Crystal record: TiWZn4 (F-43m)

TiWZn4 was modelled from TiNbZn4 (F-43m) by replacing Nb by W.

Method
r2SCAN: meta-GGA DFT (our DFT code), gave the structure
HSE06: hybrid DFT (our DFT code), relaxed for itself
PBEsol: plane-wave DFT (our DFT code), relaxed for itself
MACE-MPA-0: machine-learned potential, relaxed for itself

Computing times, on virtual CPUs of a shared AMD EPYC server
Method | k-points | One run
r2SCAN (our DFT code) | 10×10×10 | 50 s on 1 CPU
r2SCAN (VASP) | 10×10×10 | not given
PBEsol (our DFT code) | 10×10×10 | 28 s on 1 CPU
r2SCAN (our DFT code, second run) | 10×10×10 | 31 s on 1 CPU
r2SCAN-L (VASP) | 10×10×10 | not given
HSE06 (our DFT code) | 8×8×8 | 47 s on 6 CPUs
HSE12 (our DFT code) | 8×8×8 | 50 s on 6 CPUs
MACE-MPA-0 | n/a | under 1 s on 1 CPU
PBEsol+DMFT (w2dynamics) | 16×16×16 | not given
One run is the wall time to compute the 6-atom cell from scratch, at fixed geometry with those k-points, plus any analysis of its bands, orbitals and charges, which differs between methods. DMFT's k-points and times are for primitive cells, which can have fewer atoms, and one run covers its bands and all the iterations of its loop.

HSE06 tends to make a metal's bands too wide and its moments too large, so a GGA is often nearer to measurement. The density of states is a broadened average over interpolated bands, and can be 20% or more from the value at the Fermi level itself.

Structure
{"space_group": "F-43m (No. 216)", "abc_angstrom": [6.945, 6.945, 6.945], "angles": [90, 90, 90], "sites": [["Ti", "4a", 0, 0, 0], ["Zn", "16e", 0.1247, 0.1247, 0.6247], ["W", "4c", 0.25, 0.25, 0.25]]}

Properties
Property | Method and value
Formation energy (eV/atom) | r2SCAN gives −0.070, HSE06 gives 0.016, PBEsol gives −0.057, MACE-MPA-0 gives −0.022
Volume per atom (Å³) | r2SCAN gives 13.96, HSE06 gives 14.20, PBEsol gives 13.76, MACE-MPA-0 gives 14.19
Bulk modulus (GPa) | MACE-MPA-0 gives 177
Density of states at E_F (states/eV per atom) | r2SCAN gives 0.43, HSE06 gives 0.38, PBEsol gives 0.44
Highest phonon at Γ (cm⁻¹) | PBEsol gives 365, MACE-MPA-0 gives 331

It has no band gap in r2SCAN, and the states at the Fermi level are mainly W d and Ti d. It has none in HSE06 or HSE12 either. Dynamical mean-field theory (PBEsol+DMFT in w2dynamics; U = 3.7 eV and J = 0.57 eV on Ti d) describes the paramagnet at 600 K. Such results depend on U and J. The paramagnet is a Fermi liquid. It has a mass enhancement of 1.0 and no large unscreened d moment.

Stability
At 0 K, PBEsol finds no imaginary vibration at the zone centre.